Relaxed structures: HfCo4Ge6

A uniaxial stress strained HfCo4Ge6 along [110]. Positive strain is tensile. Indices refer to the conventional cell of the ordered crystal (I-42m). The atoms and the rest of the lattice relaxed, so that the only stress is the imposed one.

HfCo4Ge6 (I-42m), relaxed in PBEsol (GPAW):
{"group": "I-42m", "cell": {"a": 6.118, "c": 8.531}, "sites": [["Co", "8i", 0.1854, 0.1854, 0.4253], ["Ge", "4c", 0, 0.5, 0], ["Ge", "8i", 0.1625, 0.1625, 0.7077], ["Hf", "2a", 0, 0, 0]]}

HfCo4Ge6 (I-42m), -0.5% uniaxial strain along [110], relaxed in r2SCAN (VASP):
{"group": "Fmm2", "cell": {"a": 8.637, "b": 8.71, "c": 8.529}, "sites": [["Co", "8c", 0, 0.1886, 0.5747], ["Co", "8d", 0.1873, 0, 0.4257], ["Ge", "8b", 0.25, 0.25, 0.4999], ["Ge", "8c", 0, 0.1594, 0.2928], ["Ge", "8d", 0.1588, 0, 0.707], ["Hf", "4a", 0, 0, 0.9999]]}

HfCo4Ge6 (I-42m), -0.5% uniaxial strain along [110], relaxed in PBEsol (GPAW):
{"group": "Fmm2", "cell": {"a": 8.609, "b": 8.681, "c": 8.537}, "sites": [["Co", "8c", 0, 0.186, 0.575], ["Co", "8d", 0.1846, 0, 0.4255], ["Ge", "8b", 0.25, 0.25, 0.4999], ["Ge", "8c", 0, 0.1629, 0.2922], ["Ge", "8d", 0.1624, 0, 0.7076], ["Hf", "4a", 0, 0, 0.9997]]}

HfCo4Ge6 (I-42m), +0.5% uniaxial strain along [110], relaxed in r2SCAN (VASP):
{"group": "Fmm2", "cell": {"a": 8.651, "b": 8.724, "c": 8.52}, "sites": [["Co", "8c", 0, 0.1888, 0.5746], ["Co", "8d", 0.1874, 0, 0.4258], ["Ge", "8b", 0.25, 0.25, 0.4999], ["Ge", "8c", 0, 0.1592, 0.2929], ["Ge", "8d", 0.1585, 0, 0.707], ["Hf", "4a", 0, 0, 0.9998]]}

HfCo4Ge6 (I-42m), +0.5% uniaxial strain along [110], relaxed in PBEsol (GPAW):
{"group": "Fmm2", "cell": {"a": 8.624, "b": 8.696, "c": 8.525}, "sites": [["Co", "8c", 0, 0.1861, 0.5748], ["Co", "8d", 0.1848, 0, 0.4256], ["Ge", "8b", 0.25, 0.25, 0.4999], ["Ge", "8c", 0, 0.1626, 0.2922], ["Ge", "8d", 0.1621, 0, 0.7075], ["Hf", "4a", 0, 0, 0.9997]]}

HfCo4Ge6 (I-42m), +1% uniaxial strain along [110], relaxed in r2SCAN (VASP):
{"group": "Fmm2", "cell": {"a": 8.623, "b": 8.767, "c": 8.513}, "sites": [["Co", "8c", 0, 0.1893, 0.5748], ["Co", "8d", 0.1867, 0, 0.4259], ["Ge", "8b", 0.25, 0.25, 0.4998], ["Ge", "8c", 0, 0.1595, 0.2928], ["Ge", "8d", 0.1582, 0, 0.7068], ["Hf", "4a", 0, 0, 0.9997]]}

HfCo4Ge6 (I-42m), +1% uniaxial strain along [110], other dimensions held, relaxed in r2SCAN (VASP):
{"group": "Fmm2", "cell": {"a": 8.68, "b": 8.767, "c": 8.524}, "sites": [["Co", "8c", 0, 0.1892, 0.5744], ["Co", "8d", 0.1876, 0, 0.426], ["Ge", "8b", 0.25, 0.25, 0.4999], ["Ge", "8c", 0, 0.1587, 0.2929], ["Ge", "8d", 0.158, 0, 0.7068], ["Hf", "4a", 0, 0, 0.9997]]}

HfCo4Ge6 (I-42m), +1% uniaxial strain along [110], other dimensions held, relaxed in PBEsol (GPAW):
{"group": "Fmm2", "cell": {"a": 8.652, "b": 8.739, "c": 8.531}, "sites": [["Co", "8c", 0, 0.1866, 0.5746], ["Co", "8d", 0.1849, 0, 0.4258], ["Ge", "8b", 0.25, 0.25, 0.5], ["Ge", "8c", 0, 0.1622, 0.2923], ["Ge", "8d", 0.1615, 0, 0.7074], ["Hf", "4a", 0, 0, 0.9997]]}
